Relaxed structures: Sc4InN5

The amount of C in Sc4InN5 was varied, by putting it in place of one N atom (site 2 of 3) in cells of 30 and 10 atoms. In each cell the atoms and the lattice relaxed.

C substituting for N (site 2 of 3) in Sc4InN5 (R-3m), 20% C, relaxed in PBE (Quantum ESPRESSO):
10
Lattice="-3.2308 0 0 1.6154 -2.7979 0 1.6154 0.9326 13.3268" pbc="T T T"
N 0 -1.865 1.336
Sc -1.615 -0.933 2.597
C 0 0 4.023
Sc 0 -1.865 5.441
N 1.615 -0.933 6.747
Sc 0 0 8.033
N 0 -1.865 9.336
Sc 1.615 -0.933 10.63
N 0 0 11.883
In 0 -1.865 13.272
